Sr3Ca4 (I4/mmm)

The starting structure is a calculated one from the Alexandria database (agm003258702).

How was it computed?
We optimised the atoms and lattice with plane-wave r2SCAN in our DFT code, keeping the symmetry. We then ran the hybrid HSE06 (our DFT code) on the result. For comparison we relaxed it with PBEsol (our DFT code) and the machine-learned potential PET-MAD-S 1.6.

Computing times, on virtual CPUs of a shared AMD EPYC server
Method | k-points | One run
r2SCAN (our DFT code) | 8×8×8 | 1.8 min on 1 CPU
r2SCAN (VASP) | 8×8×8 | not given
PBEsol (our DFT code) | 8×8×8 | 53 s on 1 CPU
SCAN+rVV10 (VASP) | 8×8×8 | not given
r2SCAN+rVV10 (our DFT code) | 8×8×8 | 76 s on 1 CPU
HSE06 (our DFT code) | 8×8×8 | 58 s on 16 CPUs
PET-MAD-S 1.6 | n/a | under 1 s on 1 CPU
One run is the wall time to compute the 7-atom cell from scratch, at fixed geometry with those k-points, plus any analysis of its bands, orbitals and charges, which differs between methods.

HSE06 tends to make a metal's bands too wide and its moments too large, so a GGA is often nearer to measurement. The density of states is a broadened average over interpolated bands, and can be 20% or more from the value at the Fermi level itself.

What does the calculation predict?
Formation energy (eV/atom): r2SCAN gives 0.021, PBEsol gives 0.018, PET-MAD-S 1.6 gives 0.015
Volume per atom (Å³): r2SCAN gives 48.63, PBEsol gives 45.01, PET-MAD-S 1.6 gives 48.22
Bulk modulus (GPa): PET-MAD-S 1.6 gives 15
Density of states at E_F (states/eV per atom): r2SCAN gives 1.38, HSE06 gives 1.09, PBEsol gives 1.33
Highest phonon at Γ (cm⁻¹): PBEsol gives 155, PET-MAD-S 1.6 gives 147

It has no band gap in r2SCAN. It has none in HSE06 either.

What is known of its stability?
At 0 K, PBEsol finds almost no stiffness against one strain, though local-orbital WC in the program SIESTA finds no imaginary vibration at the zone centre. In r2SCAN it is unstable against its elements.

Where are the atoms?
The crystal is tetragonal (I4/mmm). Its primitive cell in extended XYZ format, in Å:
7
Lattice="0 -4.6588 0 -4.6588 0 0 2.3294 -2.3294 -15.6829" pbc="T T T"
Ca -2.329 -2.329 -11.407
Ca 0 -4.659 -4.276
Ca -2.329 -2.329 -2.287
Ca 0 -4.659 -13.396
Sr 0 0 0
Sr -2.329 -2.329 -6.556
Sr 0 -4.659 -9.127